Computed properties of Ta3Nb3In2 (Pmm2)

This crystal was built from Ta3Nb3Pb2 (Pmm2; itself made from Nb3Sn by substitution) by replacing Pb by In.

We optimised the atoms and lattice with plane-wave PBEsol in VASP, keeping the symmetry. For comparison we relaxed it with the machine-learned potential MACE-MPA-0.

Computing times, on virtual CPUs of a shared server
Method | k-points | One run
PBEsol (VASP) | 7×7×7 | 2.6 min on 2 CPUs
MACE-MPA-0 | n/a | under 1 s on 1 CPU
One run is the wall time to compute the 8-atom cell from scratch, at fixed geometry with those k-points, plus any analysis of its bands, orbitals and charges, which differs between methods.

The density of states is a broadened average over interpolated bands, and can be 20% or more from the value at the Fermi level itself.

Property | Method and value
Formation energy (eV/atom) | PBEsol gives 0.048, MACE-MPA-0 gives 0.063
Volume per atom (Å³) | PBEsol gives 18.21, MACE-MPA-0 gives 18.78
Bulk modulus (GPa) | MACE-MPA-0 gives 115
Density of states at E_F (states/eV per atom) | PBEsol gives 1.46

It has no band gap in PBEsol, and the states at the Fermi level are mainly Nb d and Ta d.

At 0 K, MACE-MPA-0 finds a vibration that is very soft or unstable. In PBEsol it is unstable against its elements.

data_Ta3Nb3In2
_symmetry_space_group_name_H-M 'Pmm2'
_symmetry_Int_Tables_number 25
_cell_length_a 5.207
_cell_length_b 5.316
_cell_length_c 5.264
_cell_angle_alpha 90
_cell_angle_beta 90
_cell_angle_gamma 90
loop_
_atom_site_label
_atom_site_fract_x
_atom_site_fract_y
_atom_site_fract_z
Nb1 0.5 0 0.2545
Nb2 0.2467 0.5 0.9978
Ta1 0.5 0 0.7449
Ta2 0 0.2479 0.5025
In1 0 0 0.0026
In2 0.5 0.5 0.4973